Relaxed structures: YAuSi

Films of YAuSi with (001) faces were cut to different thicknesses. Each has the bulk's composition, and bare surfaces. Indices refer to the conventional cell of the ordered crystal (Pnma). The in-plane lattice was held at the bulk's, and all atoms relaxed.

The (001) surface of YAuSi (Pnma), 3.9 Å film, relaxed in PBEsol:
6
Lattice="7.0361 0 0 0 4.2253 0 0 0 15.979" pbc="T T F"
Y 3.374 3.169 6.682
Si 5.34 1.056 6.973
Au 6.109 3.169 7.887
Au 0.927 1.056 8.092
Si 1.696 3.169 9.006
Y 3.662 1.056 9.297

The (001) surface of YAuSi (Pnma), 7.7 Å film, relaxed in PBEsol:
12
Lattice="7.0361 0 0 0 4.2253 0 0 0 19.8389" pbc="T T F"
Y 3.503 3.169 6.645
Si 5.617 1.056 7.151
Au 1.158 1.056 7.479
Au 5.783 3.169 8.566
Si 1.495 3.169 8.821
Y 3.553 1.056 9.387
Y 0.035 1.056 10.452
Si 5.013 3.169 11.018
Au 2.265 3.169 11.272
Au 4.676 1.056 12.36
Si 2.099 1.056 12.688
Y 7.021 3.169 13.194

The (001) surface of YAuSi (Pnma), 11.6 Å film, relaxed in PBEsol:
18
Lattice="7.0361 0 0 0 4.2253 0 0 0 23.6988" pbc="T T F"
Y 3.457 3.169 6.626
Si 5.604 1.056 7.144
Au 1.157 1.056 7.451
Au 5.737 3.169 8.557
Si 1.507 3.169 8.818
Y 3.563 1.056 9.427
Y 0.017 1.056 10.375
Si 5.027 3.169 11.048
Au 2.271 3.169 11.271
Au 4.765 1.056 12.428
Si 2.009 1.056 12.651
Y 7.019 3.169 13.323
Y 3.473 3.169 14.272
Si 5.53 1.056 14.881
Au 1.299 1.056 15.142
Au 5.88 3.169 16.248
Si 1.432 3.169 16.555
Y 3.579 1.056 17.073

The (001) surface of YAuSi (Pnma), 15.4 Å film, relaxed in PBEsol:
24
Lattice="7.0361 0 0 0 4.2253 0 0 0 27.5587" pbc="T T F"
Y 3.47 3.169 6.629
Si 5.588 1.056 7.125
Au 1.129 1.056 7.463
Au 5.783 3.169 8.541
Si 1.536 3.169 8.819
Y 3.59 1.056 9.44
Y 0.036 1.056 10.383
Si 5.05 3.169 11.035
Au 2.274 3.169 11.272
Au 4.788 1.056 12.417
Si 1.982 1.056 12.657
Y 6.991 3.169 13.34
Y 3.473 3.169 14.219
Si 5.5 1.056 14.902
Au 1.27 1.056 15.142
Au 5.792 3.169 16.287
Si 1.532 3.169 16.524
Y 3.554 1.056 17.176
Y 0.072 1.056 18.118
Si 5.054 3.169 18.74
Au 2.265 3.169 19.018
Au 4.647 1.056 20.095
Si 2.07 1.056 20.434
Y 6.988 3.169 20.93
